Relaxed structures: ScPd

One point defect at a time was put into ScPd: Sc vacancy; Pd vacancy; O interstitial. The perfect cell has 32 atoms. Its lattice was held, and the atoms relaxed.

A neutral Sc vacancy in ScPd (Pm-3m), 32-atom cell, relaxed in r2SCAN:
{"group": "Fm-3m", "cell": {"a": 13.17}, "sites": [["Pd", "32f", 0.1221, 0.1221, 0.3779], ["Pd", "32f", 0.1314, 0.1314, 0.1314], ["Sc", "4b", 0, 0, 0.5], ["Sc", "8c", 0.25, 0.25, 0.25], ["Sc", "24d", 0, 0.25, 0.25], ["Sc", "24e", 0, 0, 0.2382]]}

A neutral Sc vacancy in ScPd (Pm-3m), 32-atom cell, relaxed in PBEsol:
{"group": "Fm-3m", "cell": {"a": 13.06}, "sites": [["Pd", "32f", 0.1223, 0.1223, 0.3777], ["Pd", "32f", 0.131, 0.131, 0.131], ["Sc", "4b", 0, 0, 0.5], ["Sc", "8c", 0.25, 0.25, 0.25], ["Sc", "24d", 0, 0.25, 0.25], ["Sc", "24e", 0, 0, 0.2385]]}

A neutral Pd vacancy in ScPd (Pm-3m), 32-atom cell, relaxed in r2SCAN:
{"group": "Fm-3m", "cell": {"a": 13.17}, "sites": [["Pd", "4a", 0, 0, 0], ["Pd", "8c", 0.25, 0.25, 0.25], ["Pd", "24d", 0, 0.25, 0.25], ["Pd", "24e", 0, 0, 0.2475], ["Sc", "32f", 0.1234, 0.1234, 0.3766], ["Sc", "32f", 0.1257, 0.1257, 0.1257]]}

A neutral Pd vacancy in ScPd (Pm-3m), 32-atom cell, relaxed in PBEsol:
{"group": "Fm-3m", "cell": {"a": 13.06}, "sites": [["Pd", "4a", 0, 0, 0], ["Pd", "8c", 0.25, 0.25, 0.25], ["Pd", "24d", 0, 0.25, 0.25], ["Pd", "24e", 0, 0, 0.2468], ["Sc", "32f", 0.1232, 0.1232, 0.3768], ["Sc", "32f", 0.1258, 0.1258, 0.1258]]}

A neutral O interstitial in ScPd (Pm-3m), 32-atom cell, relaxed in r2SCAN:
{"group": "I4/mmm", "cell": {"a": 9.313, "c": 13.17}, "sites": [["O", "2b", 0, 0, 0.5], ["Pd", "4e", 0, 0, 0.1195], ["Pd", "4e", 0, 0, 0.3341], ["Pd", "8g", 0, 0.5, 0.1181], ["Pd", "16m", 0.2497, 0.2497, 0.376], ["Sc", "8i", 0, 0.2517, 0], ["Sc", "8j", 0, 0.2375, 0.5], ["Sc", "16n", 0, 0.2562, 0.2465]]}

A neutral O interstitial in ScPd (Pm-3m), 32-atom cell, relaxed in PBEsol:
{"group": "I4/mmm", "cell": {"a": 9.235, "c": 13.06}, "sites": [["O", "2b", 0, 0, 0.5], ["Pd", "4e", 0, 0, 0.1196], ["Pd", "4e", 0, 0, 0.3344], ["Pd", "8g", 0, 0.5, 0.1176], ["Pd", "16m", 0.2497, 0.2497, 0.3756], ["Sc", "8i", 0, 0.2514, 0], ["Sc", "8j", 0, 0.2376, 0.5], ["Sc", "16n", 0, 0.2565, 0.2464]]}
